HfMn3Fe3Si5Ge (P1)

HfMn3Fe3Si5Ge was modelled from HfMn3Fe3Ge6 (P2; itself made from HfFe6Ge6 by substitution) by replacing 83.3% of the Ge by Si in an ordered pattern.

Method
We optimised the atoms and lattice with plane-wave PBEsol. For comparison we relaxed it with the machine-learned potential PET-OMat-S.

Computing times, on virtual CPUs of a shared Intel Xeon (Granite Rapids) server
Method | k-points | One run
PBEsol | 7×4×7 | 2 min on 16 CPUs
PET-OMat-S | n/a | under 1 s on 1 CPU
One run is the wall time to compute the 13-atom cell from scratch, at fixed geometry with those k-points, plus any analysis of its bands, orbitals and charges, which differs between methods.

The formation energy's elemental references include antiferromagnetic fcc Mn. Bulk HfMn3Fe3Si5Ge was computed with parallel spins. At its relaxed geometry under PBEsol, the lower of two antiparallel starts ends about 20 meV per magnetic atom lower, so the moment, gap and stability given are not the ground state's. The k-mesh alone can make changes of about 3% in the density of states, so its trend here is hardly resolved.

Structure
data_HfMn3Fe3Si5Ge
_symmetry_space_group_name_H-M 'P1'
_symmetry_Int_Tables_number 1
_cell_length_a 4.851
_cell_length_b 4.872
_cell_length_c 7.784
_cell_angle_alpha 90
_cell_angle_beta 90.01
_cell_angle_gamma 119.47
loop_
_atom_site_label
_atom_site_fract_x
_atom_site_fract_y
_atom_site_fract_z
Mn1 0.5009 0.0018 0.2463
Mn2 0.9982 0.4991 0.7536
Mn3 0.5008 0.0017 0.7548
Fe1 0.9981 0.4989 0.247
Fe2 0.5009 0.4989 0.2476
Fe3 0.5009 0.4989 0.7529
Si1 0 0.0002 0.6541
Si2 0.6678 0.3371 0.0009
Si3 0.3322 0.6629 0.0009
Si4 0.6676 0.3317 0.5
Ge1 0.3327 0.6684 0.5001
Si5 0 0.0002 0.3438
Hf1 0.9999 0.9999 0.9979

Properties
Formation energy (eV/atom): PBEsol gives −0.539, PET-OMat-S gives −0.452
Spin moment per atom (μB): PBEsol gives 0.65
Volume per atom (Å³): PBEsol gives 12.32, PET-OMat-S gives 12.75
Bulk modulus (GPa): PET-OMat-S gives 161

It has no band gap in PBEsol, and the states at the Fermi level are mainly Fe d and Mn d.

Stability
At 0 K, PET-OMat-S finds no imaginary vibration in a supercell of 52 atoms. Its PBEsol energy of mixing from HfMn3Fe3Ge6 and HfMn3Fe3Si6 in the P2 structure is +6 meV/atom.